Relaxed structures: MoSTe

Biaxial strain was applied to MoSTe in the (0001) plane. Positive strain is tensile. The atoms and the rest of the lattice relaxed, so that the only stress is the imposed one.

MoSTe (P3m1), -2% biaxial strain in the (0001) plane, relaxed in rVV10:
{"group": "P3m1", "cell": {"a": 3.333, "c": 26.932}, "sites": [["Mo", "1a", 0, 0, 0.3903], ["Mo", "1a", 0, 0, 0.8648], ["Mo", "1c", "2/3", "1/3", 0.1411], ["Mo", "1c", "2/3", "1/3", 0.6151], ["S", "1a", 0, 0, 0.197], ["S", "1a", 0, 0, 0.5577], ["S", "1a", 0, 0, 0.6722], ["S", "1c", "2/3", "1/3", 0.4462], ["Te", "1a", 0, 0, 0.0685], ["Te", "1c", "2/3", "1/3", 0.3177], ["Te", "1c", "2/3", "1/3", 0.793], ["Te", "1c", "2/3", "1/3", 0.9364]]}

MoSTe (P3m1), -1% biaxial strain in the (0001) plane, relaxed in rVV10:
{"group": "P3m1", "cell": {"a": 3.367, "c": 26.791}, "sites": [["Mo", "1a", 0, 0, 0.3904], ["Mo", "1a", 0, 0, 0.8648], ["Mo", "1c", "2/3", "1/3", 0.141], ["Mo", "1c", "2/3", "1/3", 0.6151], ["S", "1a", 0, 0, 0.1968], ["S", "1a", 0, 0, 0.5579], ["S", "1a", 0, 0, 0.6722], ["S", "1c", "2/3", "1/3", 0.4461], ["Te", "1a", 0, 0, 0.0685], ["Te", "1c", "2/3", "1/3", 0.3179], ["Te", "1c", "2/3", "1/3", 0.7931], ["Te", "1c", "2/3", "1/3", 0.9362]]}

MoSTe (P3m1), +1% biaxial strain in the (0001) plane, relaxed in rVV10:
{"group": "P3m1", "cell": {"a": 3.435, "c": 26.498}, "sites": [["Mo", "1a", 0, 0, 0.3904], ["Mo", "1a", 0, 0, 0.8649], ["Mo", "1c", "2/3", "1/3", 0.1409], ["Mo", "1c", "2/3", "1/3", 0.6151], ["S", "1a", 0, 0, 0.1965], ["S", "1a", 0, 0, 0.5581], ["S", "1a", 0, 0, 0.6721], ["S", "1c", "2/3", "1/3", 0.4457], ["Te", "1a", 0, 0, 0.0687], ["Te", "1c", "2/3", "1/3", 0.3181], ["Te", "1c", "2/3", "1/3", 0.7934], ["Te", "1c", "2/3", "1/3", 0.936]]}

MoSTe (P3m1), +2% biaxial strain in the (0001) plane, relaxed in rVV10:
{"group": "P3m1", "cell": {"a": 3.469, "c": 26.376}, "sites": [["Mo", "1a", 0, 0, 0.3903], ["Mo", "1a", 0, 0, 0.8649], ["Mo", "1c", "2/3", "1/3", 0.1408], ["Mo", "1c", "2/3", "1/3", 0.6153], ["S", "1a", 0, 0, 0.1962], ["S", "1a", 0, 0, 0.5583], ["S", "1a", 0, 0, 0.6722], ["S", "1c", "2/3", "1/3", 0.4455], ["Te", "1a", 0, 0, 0.0687], ["Te", "1c", "2/3", "1/3", 0.3182], ["Te", "1c", "2/3", "1/3", 0.7937], ["Te", "1c", "2/3", "1/3", 0.9359]]}

MoSTe (P3m1), +2% biaxial strain in the (0001) plane, other dimensions held, relaxed in rVV10:
{"group": "P3m1", "cell": {"a": 3.469, "c": 26.626}, "sites": [["Mo", "1a", 0, 0, 0.3903], ["Mo", "1a", 0, 0, 0.8649], ["Mo", "1c", "2/3", "1/3", 0.1409], ["Mo", "1c", "2/3", "1/3", 0.6152], ["S", "1a", 0, 0, 0.1959], ["S", "1a", 0, 0, 0.5587], ["S", "1a", 0, 0, 0.6716], ["S", "1c", "2/3", "1/3", 0.4449], ["Te", "1a", 0, 0, 0.0694], ["Te", "1c", "2/3", "1/3", 0.3187], ["Te", "1c", "2/3", "1/3", 0.7943], ["Te", "1c", "2/3", "1/3", 0.9353]]}
